Relaxed structures: Nb3MoCN2

Films of Nb3MoCN2 with (100) faces were cut to different thicknesses. Each has the bulk's composition, and bare surfaces. The in-plane lattice was held at the bulk's, and all atoms relaxed.

Nb3MoCN2 (I4mm), relaxed in PBEsol (VASP):
{"group": "I4mm", "cell": {"a": 4.36, "c": 8.574}, "sites": [["C", "2a", 0, 0, 0.9996], ["Mo", "2a", 0, 0, 0.755], ["N", "4b", 0, 0.5, 0.2491], ["Nb", "2a", 0, 0, 0.2458], ["Nb", "4b", 0, 0.5, 0.0007]]}

The (100) surface of Nb3MoCN2 (I4mm), 4.4 Å film, relaxed in r2SCAN (VASP):
14
Lattice="4.3968 0 0 0 8.6032 0 0 0 15.1801" pbc="T T F"
C 2.198 4.309 6.249
N 0 2.111 6.295
N 0 6.509 6.497
Nb 2.198 2.236 6.556
Nb 0 4.318 6.599
Nb 0 8.591 6.669
Mo 2.198 6.339 6.755
Mo 0 2.038 8.425
Nb 2.198 4.29 8.511
Nb 2.198 0.017 8.581
Nb 0 6.537 8.624
N 2.198 2.207 8.683
C 0 0.007 8.932
N 2.198 6.412 8.885

The (100) surface of Nb3MoCN2 (I4mm), 4.4 Å film, relaxed in PBEsol (VASP):
14
Lattice="4.3595 0 0 0 8.5747 0 0 0 15.1801" pbc="T T F"
N 0 2.104 6.331
C 2.18 4.299 6.271
N 0 6.485 6.49
Nb 2.18 2.226 6.573
Nb 0 4.304 6.597
Mo 2.18 6.324 6.745
Nb 0 8.556 6.666
Mo 0 2.036 8.435
Nb 2.18 4.269 8.514
Nb 2.18 0.017 8.583
Nb 0 6.514 8.607
N 2.18 2.198 8.69
N 2.18 6.392 8.849
C 0 0.012 8.909

The (100) surface of Nb3MoCN2 (I4mm), 6.5 Å film, relaxed in r2SCAN (VASP):
21
Lattice="4.3968 0 0 0 8.6032 0 0 0 17.3601" pbc="T T F"
C 2.198 4.298 6.274
N 0 2.094 6.385
N 0 6.507 6.39
Nb 0 4.316 6.525
Nb 2.198 2.248 6.632
Nb 0 8.558 6.617
Mo 2.198 6.311 6.664
C 0 0.023 8.68
Nb 2.198 0.02 8.68
Mo 0 2.246 8.68
N 2.198 2.18 8.68
Nb 2.198 4.303 8.68
Nb 0 6.387 8.68
N 2.198 6.512 8.68
Nb 2.198 2.248 10.728
Mo 2.198 6.311 10.696
Nb 0 8.558 10.744
Nb 0 4.316 10.835
N 0 2.094 10.975
N 0 6.507 10.97
C 2.198 4.298 11.086

The (100) surface of Nb3MoCN2 (I4mm), 6.5 Å film, relaxed in PBEsol (VASP):
21
Lattice="4.3595 0 0 0 8.5747 0 0 0 17.3601" pbc="T T F"
C 2.18 4.288 6.304
N 0 2.094 6.401
N 0 6.479 6.399
Nb 0 4.299 6.54
Nb 2.18 2.241 6.644
Nb 0 8.533 6.622
Mo 2.18 6.29 6.678
C 0 0.023 8.68
Nb 2.18 0.023 8.68
Mo 0 2.188 8.68
N 2.18 2.18 8.68
Nb 2.18 4.288 8.68
Nb 0 6.408 8.68
N 2.18 6.476 8.68
Nb 2.18 2.241 10.716
Mo 2.18 6.29 10.682
Nb 0 8.533 10.738
Nb 0 4.299 10.82
N 0 2.094 10.959
N 0 6.479 10.961
C 2.18 4.288 11.056

The (100) surface of Nb3MoCN2 (I4mm), 8.7 Å film, relaxed in r2SCAN (VASP):
28
Lattice="4.3968 0 0 0 8.6032 0 0 0 19.5402" pbc="T T F"
N 0 2.082 6.283
C 2.198 4.306 6.268
N 0 6.514 6.342
Nb 0 4.299 6.507
Nb 2.198 2.232 6.626
Nb 0 8.567 6.592
Mo 2.198 6.331 6.709
Mo 0 2.268 8.507
C 0 0.029 8.648
Nb 0 6.397 8.604
N 2.198 2.156 8.706
Nb 2.198 4.298 8.679
Nb 2.198 8.591 8.674
N 2.198 6.454 8.784
N 0 2.152 10.756
N 0 6.458 10.834
Nb 2.198 2.095 10.936
Nb 0 4.29 10.866
C 2.198 4.331 10.892
Nb 0 8.599 10.862
Mo 2.198 6.57 11.033
Mo 0 2.029 12.832
Nb 2.198 4.265 12.948
Nb 0 6.534 12.914
Nb 2.198 8.601 13.033
N 2.198 2.212 13.198
C 0 0.004 13.273
N 2.198 6.383 13.257

The (100) surface of Nb3MoCN2 (I4mm), 8.7 Å film, relaxed in PBEsol (VASP):
28
Lattice="4.3595 0 0 0 8.5747 0 0 0 19.5402" pbc="T T F"
N 0 2.096 6.332
C 2.18 4.3 6.286
N 0 6.488 6.379
Nb 0 4.293 6.536
Nb 2.18 2.233 6.645
Nb 0 8.546 6.619
Mo 2.18 6.314 6.726
Mo 0 2.16 8.53
Nb 0 6.419 8.621
C 0 0.015 8.681
N 2.18 2.16 8.714
Nb 2.18 4.282 8.667
Nb 2.18 8.571 8.709
N 2.18 6.432 8.779
N 0 2.145 10.761
Nb 0 4.284 10.831
N 0 6.447 10.826
Nb 2.18 2.131 10.919
C 2.18 4.302 10.859
Nb 0 8.569 10.873
Mo 2.18 6.448 11.01
Mo 0 2.027 12.814
Nb 2.18 4.258 12.921
Nb 0 6.52 12.895
Nb 2.18 0.006 13.004
N 2.18 2.201 13.161
N 2.18 6.383 13.208
C 0 0.013 13.254

The (100) surface of Nb3MoCN2 (I4mm), 10.9 Å film, relaxed in r2SCAN (VASP):
35
Lattice="4.3968 0 0 0 8.6032 0 0 0 21.7202" pbc="T T F"
C 2.198 4.3 6.249
N 0 2.077 6.313
N 0 6.503 6.353
Nb 0 4.304 6.51
Nb 2.198 2.236 6.642
Nb 0 8.556 6.58
Mo 2.198 6.315 6.71
C 0 0.013 8.624
Mo 0 2.215 8.566
Nb 2.198 0 8.698
N 2.198 2.155 8.695
Nb 2.198 4.29 8.665
Nb 0 6.392 8.656
N 2.198 6.464 8.731
Nb 0 -0.001 10.86
N 0 2.151 10.86
Nb 2.198 2.172 10.86
Nb 0 4.288 10.86
C 2.198 4.361 10.86
N 0 6.451 10.86
Mo 2.198 6.591 10.86
Nb 2.198 0 13.022
N 2.198 2.155 13.025
N 2.198 6.464 12.989
C 0 0.013 13.097
Nb 2.198 4.29 13.055
Nb 0 6.392 13.065
Mo 0 2.215 13.154
Mo 2.198 6.315 15.01
Nb 2.198 2.236 15.078
Nb 0 8.556 15.14
Nb 0 4.304 15.211
N 0 2.077 15.407
N 0 6.503 15.367
C 2.198 4.3 15.471

The (100) surface of Nb3MoCN2 (I4mm), 10.9 Å film, relaxed in PBEsol (VASP):
35
Lattice="4.3595 0 0 0 8.5747 0 0 0 21.7202" pbc="T T F"
C 2.18 4.291 6.285
N 0 2.092 6.372
N 0 6.477 6.393
Nb 0 4.298 6.548
Nb 0 8.537 6.607
Nb 2.18 2.234 6.66
Mo 2.18 6.297 6.724
Mo 0 2.135 8.607
C 0 0.006 8.654
Nb 2.18 0.009 8.695
N 2.18 2.167 8.702
Nb 2.18 4.282 8.666
Nb 0 6.426 8.677
N 2.18 6.452 8.729
Nb 0 0.001 10.86
N 0 2.147 10.86
Nb 2.18 2.181 10.86
Nb 0 4.283 10.86
C 2.18 4.312 10.86
N 0 6.44 10.86
Mo 2.18 6.429 10.86
Nb 2.18 0.009 13.025
N 2.18 2.167 13.018
Nb 0 6.426 13.043
N 2.18 6.452 12.991
C 0 0.006 13.066
Mo 0 2.135 13.114
Nb 2.18 4.282 13.054
Mo 2.18 6.297 14.996
Nb 2.18 2.234 15.06
Nb 0 8.537 15.114
Nb 0 4.298 15.172
N 0 2.092 15.348
N 0 6.477 15.327
C 2.18 4.291 15.436
